Relaxed structures: Cd4GeSe6

In Cd4GeSe6, one Cd atom in 16 (site 2 of 4) was replaced by Li, Ga or In. All runs used one cell of 44 atoms, in which the atoms and the lattice relaxed.

Cd4GeSe6 (Cc), relaxed in r2SCAN:
{"group": "Cc", "cell": {"a": 13.0, "b": 7.503, "c": 13.007, "beta": 109.88}, "sites": [["Cd", "4a", 0.1329, 0.2973, 0.3427], ["Cd", "4a", 0.317, 0.3913, 0.6926], ["Cd", "4a", 0.3416, 0.1061, 0.0052], ["Cd", "4a", 0.4986, 0.4251, 0.4995], ["Ge", "4a", 0.0671, 0.2303, 0.7554], ["Se", "4a", 0.1119, 0.4839, 0.6728], ["Se", "4a", 0.1427, 0.0201, 0.203], ["Se", "4a", 0.1428, 0.2758, 0.9443], ["Se", "4a", 0.3217, 0.2468, 0.5068], ["Se", "4a", 0.3769, 0.2589, 0.2029], ["Se", "4a", 0.4477, 0.2718, 0.8857]]}

Cd4GeSe6 (Cc), relaxed in PBEsol:
{"group": "Cc", "cell": {"a": 12.812, "b": 7.425, "c": 12.83, "beta": 109.85}, "sites": [["Cd", "4a", 0.0016, 0.0767, 0.0004], ["Cd", "4a", 0.1325, 0.299, 0.3409], ["Cd", "4a", 0.3147, 0.3916, 0.6917], ["Cd", "4a", 0.3426, 0.1064, 0.007], ["Ge", "4a", 0.0662, 0.2305, 0.7556], ["Se", "4a", 0.1072, 0.4861, 0.667], ["Se", "4a", 0.1454, 0.2843, 0.9466], ["Se", "4a", 0.1475, 0.0201, 0.2041], ["Se", "4a", 0.3222, 0.2471, 0.5061], ["Se", "4a", 0.373, 0.2576, 0.2056], ["Se", "4a", 0.4478, 0.274, 0.8858]]}

Li substituting for Cd (site 2 of 4) in Cd4GeSe6 (Cc), 1 in 16, relaxed in r2SCAN:
44
Lattice="0.0057 -7.4159 0.0015 -2.0903 3.712 -12.2802 13.013 -0.01 0.0128" pbc="T T T"
Se 8.832 -1.644 -11.558
Se 2.29 2.052 -11.562
Se 4.58 -1.699 -10.879
Se 11.085 2.008 -10.848
Cd 1.988 -2.291 -10.393
Cd 8.492 1.43 -10.401
Ge 8.967 -2.006 -9.245
Ge 2.448 1.701 -9.248
Se 7.762 -3.901 -8.637
Se 11.205 -1.934 -8.591
Se 1.289 -0.214 -8.614
Se 4.697 1.787 -8.613
Cd -1.101 -4.581 -8.463
Cd 5.419 -0.849 -8.501
Se 1.479 -3.829 -8.252
Se 7.987 -0.117 -8.255
Se 4.551 -1.919 -6.226
Cd 10.823 -0.76 -6.166
Se 11.104 1.847 -6.155
Cd 4.3 -4.581 -6.134
Cd 8.785 -4.333 -6.149
Cd 2.219 -0.562 -6.071
Se 0.095 -2.077 -5.415
Se 6.646 1.61 -5.429
Se 8.892 -2.033 -4.751
Se 2.356 -5.693 -4.746
Li -0.16 -4.968 -4.309
Cd 6.308 -1.445 -4.277
Ge 6.778 -5.44 -3.115
Ge 0.238 -1.694 -3.101
Se 9.02 -5.519 -2.466
Se 5.577 -3.539 -2.51
Se 2.497 -1.791 -2.48
Se 12.166 0.279 -2.516
Cd 3.23 -6.562 -2.428
Cd 9.764 -2.881 -2.388
Se 5.79 0.092 -2.119
Se 12.305 -3.57 -2.046
Se 2.367 -5.549 -0.098
Cd 2.04 -2.919 -0.073
Se 8.844 -1.837 -0.095
Cd 0.021 -6.861 -0.007
Cd 8.6 -6.614 -0.035
Cd 6.5 -3.139 0.004

Li substituting for Cd (site 2 of 4) in Cd4GeSe6 (Cc), 1 in 16, relaxed in PBEsol:
44
Lattice="0.0018 -7.3166 -0.0014 -2.0732 3.6565 -12.1188 12.8479 -0.0031 0.0247" pbc="T T T"
Se 8.686 -1.554 -11.414
Se 2.222 2.09 -11.42
Se 4.511 -1.661 -10.738
Se 10.932 2.001 -10.691
Cd 8.373 1.368 -10.255
Cd 1.959 -2.307 -10.249
Ge 8.851 -1.987 -9.106
Ge 2.413 1.668 -9.111
Se 7.601 -3.874 -8.537
Se 11.11 -1.893 -8.502
Se 1.217 -0.241 -8.512
Se 4.683 1.773 -8.527
Cd 5.361 -0.842 -8.378
Cd -1.079 -4.524 -8.34
Se 1.473 -3.767 -8.064
Se 7.899 -0.104 -8.065
Cd 4.239 -4.545 -6.068
Cd 8.636 -4.303 -6.086
Se 4.474 -1.905 -6.137
Cd 10.674 -0.763 -6.093
Cd 2.153 -0.58 -6
Se 10.958 1.822 -6.038
Se 0.061 -2.115 -5.357
Se 6.542 1.515 -5.367
Se 2.307 -5.632 -4.686
Se 8.769 -2.03 -4.692
Li -0.155 -4.827 -4.241
Cd 6.224 -1.382 -4.22
Ge 6.698 -5.361 -3.061
Ge 0.236 -1.65 -3.053
Se 8.964 -5.474 -2.469
Se 5.455 -3.468 -2.493
Se 2.517 -1.791 -2.485
Se 12.011 0.356 -2.494
Cd 3.202 -6.484 -2.39
Cd 9.643 -2.855 -2.345
Se 5.737 0.075 -2.017
Se 12.165 -3.506 -1.921
Se 2.335 -5.471 -0.091
Cd 2.005 -2.865 -0.09
Se 8.718 -1.81 -0.085
Cd 12.842 -6.745 0.013
Cd 8.49 -6.509 -0.049
Cd 6.378 -3.069 -0.007

Ga substituting for Cd (site 2 of 4) in Cd4GeSe6 (Cc), 1 in 16, relaxed in r2SCAN:
44
Lattice="-0.0065 -7.4712 0.0099 -2.0568 3.7498 -12.2237 13.0058 0.011 -0.0152" pbc="T T T"
Cd -2.018 -3.161 -12.152
Cd 4.471 0.588 -12.218
Se 8.853 -1.652 -11.563
Se 2.356 2.11 -11.562
Se 4.621 -1.684 -10.828
Se 11.141 2.043 -10.803
Cd 2.026 -2.214 -10.308
Cd 8.538 1.525 -10.313
Ge 8.997 -1.997 -9.243
Ge 2.497 1.75 -9.248
Se 7.779 -3.875 -8.597
Se 11.242 -1.91 -8.598
Se 1.254 -0.119 -8.623
Se 4.737 1.824 -8.595
Cd 5.468 -0.797 -8.462
Cd -1.016 -4.543 -8.397
Se 1.554 -3.822 -8.204
Se 8.05 -0.096 -8.223
Cd 4.258 -4.5 -6.172
Se 4.544 -1.847 -6.193
Cd 10.792 -0.754 -6.195
Se 11.14 -5.577 -6.065
Cd 8.734 -4.28 -6.098
Cd 2.221 -0.503 -6.135
Se 0.121 -2.04 -5.507
Se 6.595 -5.776 -5.445
Se 2.244 -5.706 -4.677
Se 8.888 -1.993 -4.729
Cd 6.29 -1.474 -4.209
Ga -0.251 -5.434 -4.046
Ge 0.289 -1.768 -3.201
Ge 6.747 -5.438 -3.13
Se 8.997 -5.547 -2.494
Se 5.554 -3.546 -2.487
Se 2.506 -1.821 -2.49
Se 12.048 0.121 -2.492
Cd 3.212 -6.654 -2.368
Cd 9.699 -2.925 -2.38
Se 12.303 -3.681 -2.239
Se 5.791 0.141 -2.119
Cd 8.58 -6.668 -0.065
Se 2.349 -5.572 -0.086
Se 8.869 -1.843 -0.095
Cd 2.104 -2.922 -0.044

Ga substituting for Cd (site 2 of 4) in Cd4GeSe6 (Cc), 1 in 16, relaxed in PBEsol:
44
Lattice="-0.013 -7.3884 0.0108 -2.023 3.7081 -12.0596 12.8155 0.0224 -0.0155" pbc="T T T"
Cd 4.386 0.599 -12.061
Cd -2.015 -3.102 -11.995
Se 8.699 -1.563 -11.438
Se 2.316 2.161 -11.437
Se 4.561 -1.65 -10.68
Se 10.983 2.048 -10.661
Cd 8.417 1.495 -10.152
Cd 2.004 -2.205 -10.143
Ge 8.881 -1.967 -9.12
Ge 2.482 1.731 -9.128
Se 7.608 -3.828 -8.495
Se 11.144 -1.874 -8.508
Se 1.171 -0.114 -8.529
Se 4.739 1.815 -8.506
Cd -0.97 -4.5 -8.271
Cd 5.422 -0.788 -8.336
Se 1.57 -3.765 -8.015
Se 7.973 -0.072 -8.036
Cd 4.164 -4.423 -6.124
Se 4.46 -1.8 -6.096
Cd 10.626 -0.741 -6.129
Cd 2.137 -0.502 -6.073
Se 10.961 -5.499 -5.964
Cd 8.549 -4.225 -6.018
Se 0.095 -2.093 -5.476
Se 6.457 1.636 -5.415
Se 8.749 -1.966 -4.66
Se 2.182 -5.652 -4.602
Cd 6.185 -1.437 -4.119
Ga -0.258 -5.347 -3.989
Ge 0.301 -1.748 -3.173
Ge 6.644 -5.372 -3.091
Se 8.917 -5.513 -2.509
Se 5.409 -3.493 -2.456
Se 2.537 -1.822 -2.486
Se 11.836 0.166 -2.478
Cd 3.166 -6.589 -2.312
Cd 9.566 -2.917 -2.346
Se 12.151 -3.666 -2.158
Se 5.729 0.133 -2.016
Cd 8.447 -6.591 -0.093
Se 2.307 -5.504 -0.066
Cd 2.083 -2.876 -0.056
Se 8.743 -1.826 -0.094

In substituting for Cd (site 2 of 4) in Cd4GeSe6 (Cc), 1 in 16, relaxed in r2SCAN:
44
Lattice="0.0088 -7.481 -0.0116 -2.0861 3.724 -12.2498 13.0612 -0.0154 -0.0016" pbc="T T T"
Cd 4.44 0.541 -12.251
Cd -2.05 -3.181 -12.223
Se 8.874 -1.705 -11.582
Se 2.322 2.045 -11.559
Se 4.613 -1.734 -10.862
Se 11.141 1.991 -10.859
Cd 2.019 -2.27 -10.333
Cd 8.537 1.49 -10.339
Ge 9.013 -2.041 -9.264
Ge 2.475 1.689 -9.242
Se 7.784 -3.919 -8.636
Se 11.263 -1.961 -8.621
Se 1.266 -0.203 -8.609
Se 4.731 1.78 -8.632
Cd -1.057 -4.569 -8.52
Cd 5.479 -0.841 -8.507
Se 8.057 -0.14 -8.255
Se 1.52 -3.892 -8.24
Cd 4.384 -4.584 -6.212
Se 4.608 -1.932 -6.229
Cd 10.828 -0.842 -6.207
Se 11.089 1.819 -6.224
Cd 8.752 -4.316 -6.147
Cd 2.267 -0.635 -6.14
Se 0.103 -2.095 -5.44
Se 6.67 1.618 -5.435
Se 2.458 -5.823 -4.747
Se 8.92 -2.053 -4.736
In -0.165 -5.168 -4.225
Cd 6.319 -1.503 -4.219
Ge 6.803 -5.474 -3.133
Ge 0.266 -1.685 -3.125
Se 9.049 -5.544 -2.482
Se 5.576 -3.593 -2.506
Se 2.511 -1.813 -2.492
Se 12.109 0.192 -2.486
Cd 9.728 -2.912 -2.352
Cd 3.292 -6.677 -2.347
Se 12.332 -3.566 -2.065
Se 5.852 0.098 -2.106
Cd 8.623 -6.683 -0.061
Se 2.373 -5.591 -0.092
Cd 2.098 -2.94 -0.06
Se 8.866 -1.851 -0.072

In substituting for Cd (site 2 of 4) in Cd4GeSe6 (Cc), 1 in 16, relaxed in PBEsol:
44
Lattice="0.0058 -7.3957 -0.0108 -2.0581 3.6819 -12.0852 12.8758 -0.0101 0.0018" pbc="T T T"
Cd 10.819 -3.134 -12.073
Se 8.725 -1.616 -11.448
Se 2.275 2.095 -11.425
Se 4.549 -1.698 -10.714
Se 10.98 1.987 -10.722
Cd 1.992 -2.277 -10.18
Cd 8.415 1.45 -10.179
Ge 8.897 -2.015 -9.133
Ge 2.45 1.668 -9.112
Se 7.624 -3.882 -8.527
Se 11.167 -1.92 -8.529
Se 1.188 -0.213 -8.515
Se 4.723 1.774 -8.537
Cd -1.021 -4.516 -8.403
Cd 5.424 -0.829 -8.378
Se 1.523 -3.833 -8.052
Se 7.973 -0.119 -8.064
Cd 4.298 -4.525 -6.144
Cd 8.589 -4.276 -6.064
Se 4.528 -1.899 -6.132
Cd 10.667 -0.842 -6.133
Cd 2.194 -0.644 -6.081
Se 10.928 1.802 -6.13
Se 0.082 -2.147 -5.398
Se 6.541 1.548 -5.384
Se 2.393 -5.771 -4.683
Se 8.786 -2.038 -4.666
In -0.175 -5.069 -4.166
Cd 6.222 -1.458 -4.136
Ge 6.708 -5.404 -3.085
Ge 0.278 -1.66 -3.088
Se 8.977 -5.499 -2.482
Se 5.439 -3.533 -2.476
Se 2.544 -1.812 -2.493
Se 11.889 0.221 -2.474
Cd 3.249 -6.605 -2.301
Cd 9.606 -2.89 -2.308
Se 12.185 -3.546 -1.98
Se 5.787 0.09 -2.004
Cd 8.5 -6.6 -0.077
Se 2.329 -5.525 -0.079
Cd 2.079 -2.895 -0.077
Se 8.737 -1.83 -0.062
Cd 6.406 -3.128 -0.006
